Relaxed structures: AgSbGa2S5

Biaxial strain was applied to a sheet of AgSbGa2S5 in its plane. Positive strain is tensile. Only the atoms relaxed in the strained cells.

A sheet of AgSbGa2S5, unstable to distortion according to a learned potential, relaxed in r2SCAN (VASP):
9
Lattice="1.9037 3.2973 0 -3.8074 0 0 0 0 25.6714" pbc="T T F"
S 0 2.198 6.51
Ga -1.904 1.099 7.456
S -1.904 1.099 9.649
Ag 0 2.198 10.805
S 0 0 12.701
Sb -1.904 1.099 14.269
S 0 2.198 16.029
Ga 0 2.198 18.253
S -1.904 1.099 19.172

A sheet of AgSbGa2S5, unstable to distortion according to a learned potential, relaxed in PBEsol (GPAW):
9
Lattice="1.8937 3.2799 0 -3.7873 0 0 0 0 25.6714" pbc="T T F"
S 0 2.187 6.552
Ga -1.894 1.093 7.529
S -1.894 1.093 9.751
Ag 0 2.187 10.88
S 0 0 12.623
Sb -1.894 1.093 14.214
S 0 2.187 15.944
Ga 0 2.187 18.202
S -1.894 1.093 19.152

A sheet of AgSbGa2S5, unstable to distortion according to a learned potential, relaxed in PBEsol+D3(BJ) (VASP):
9
Lattice="1.8628 3.2265 0 -3.7256 0 0 0 0 25.6714" pbc="T T F"
S 0 2.151 6.581
Ga -1.863 1.075 7.56
S -1.863 1.075 9.744
Ag 0 2.151 10.916
S 0 0 12.591
Sb -1.863 1.075 14.203
S 0 2.151 15.953
Ga 0 2.151 18.17
S -1.863 1.075 19.127

A sheet of AgSbGa2S5, -1% biaxial strain in its plane, relaxed in r2SCAN (VASP):
9
Lattice="1.8839 3.263 0 -3.7678 0 0 0 0 25.6714" pbc="T T F"
S 0 2.175 6.44
Ga -1.884 1.088 7.404
S -1.884 1.088 9.594
Ag 0 2.175 10.797
S 0 0 12.694
Sb -1.884 1.088 14.291
S 0 2.175 16.078
Ga 0 2.175 18.304
S -1.884 1.088 19.243

A sheet of AgSbGa2S5, -1% biaxial strain in its plane, relaxed in PBEsol (GPAW):
9
Lattice="1.8746 3.2469 0 -3.7492 0 0 0 0 25.6714" pbc="T T F"
S 0 2.165 6.488
Ga -1.875 1.082 7.484
S -1.875 1.082 9.704
Ag 0 2.165 10.88
S 0 0 12.614
Sb -1.875 1.082 14.232
S 0 2.165 15.985
Ga 0 2.165 18.242
S -1.875 1.082 19.216

A sheet of AgSbGa2S5, -1% biaxial strain in its plane, relaxed in PBEsol+D3(BJ) (VASP):
9
Lattice="1.844 3.194 0 -3.6881 0 0 0 0 25.6714" pbc="T T F"
S 0 2.129 6.519
Ga -1.844 1.065 7.515
S -1.844 1.065 9.696
Ag 0 2.129 10.91
S 0 0 12.584
Sb -1.844 1.065 14.222
S 0 2.129 15.996
Ga 0 2.129 18.212
S -1.844 1.065 19.191

A sheet of AgSbGa2S5, +1% biaxial strain in its plane, relaxed in r2SCAN (VASP):
9
Lattice="1.922 3.3289 0 -3.8439 0 0 0 0 25.6714" pbc="T T F"
S 0 2.219 6.562
Ga -1.922 1.11 7.493
S -1.922 1.11 9.688
Ag 0 2.219 10.796
S 0 0 12.714
Sb -1.922 1.11 14.256
S 0 2.219 15.995
Ga 0 2.219 18.221
S -1.922 1.11 19.119

A sheet of AgSbGa2S5, +1% biaxial strain in its plane, relaxed in PBEsol (GPAW):
9
Lattice="1.9125 3.3125 0 -3.825 0 0 0 0 25.6714" pbc="T T F"
S 0 2.208 6.613
Ga -1.912 1.104 7.572
S -1.912 1.104 9.797
Ag 0 2.208 10.878
S 0 0 12.632
Sb -1.912 1.104 14.197
S 0 2.208 15.903
Ga 0 2.208 18.162
S -1.912 1.104 19.09

A sheet of AgSbGa2S5, +1% biaxial strain in its plane, relaxed in PBEsol+D3(BJ) (VASP):
9
Lattice="1.8813 3.2585 0 -3.7626 0 0 0 0 25.6714" pbc="T T F"
S 0 2.172 6.642
Ga -1.881 1.086 7.604
S -1.881 1.086 9.79
Ag 0 2.172 10.921
S 0 0 12.598
Sb -1.881 1.086 14.184
S 0 2.172 15.911
Ga 0 2.172 18.129
S -1.881 1.086 19.065

A sheet of AgSbGa2S5, +2% biaxial strain in its plane, relaxed in r2SCAN (VASP):
9
Lattice="1.941 3.3619 0 -3.882 0 0 0 0 25.6714" pbc="T T F"
S 0 2.241 6.613
Ga -1.941 1.121 7.527
S -1.941 1.121 9.725
Ag 0 2.241 10.772
S 0 0 12.741
Sb -1.941 1.121 14.256
S 0 2.241 15.961
Ga 0 2.241 18.192
S -1.941 1.121 19.057

A sheet of AgSbGa2S5, +2% biaxial strain in its plane, relaxed in PBEsol (GPAW):
9
Lattice="1.9314 3.3453 0 -3.8629 0 0 0 0 25.6714" pbc="T T F"
S 0 2.23 6.675
Ga -1.931 1.115 7.615
S -1.931 1.115 9.842
Ag 0 2.23 10.872
S 0 0 12.651
Sb -1.931 1.115 14.188
S 0 2.23 15.862
Ga 0 2.23 18.124
S -1.931 1.115 19.015

A sheet of AgSbGa2S5, +2% biaxial strain in its plane, relaxed in PBEsol+D3(BJ) (VASP):
9
Lattice="1.8999 3.2908 0 -3.7999 0 0 0 0 25.6714" pbc="T T F"
S 0 2.194 6.703
Ga -1.9 1.097 7.647
S -1.9 1.097 9.836
Ag 0 2.194 10.925
S 0 0 12.607
Sb -1.9 1.097 14.166
S 0 2.194 15.869
Ga 0 2.194 18.089
S -1.9 1.097 19.004
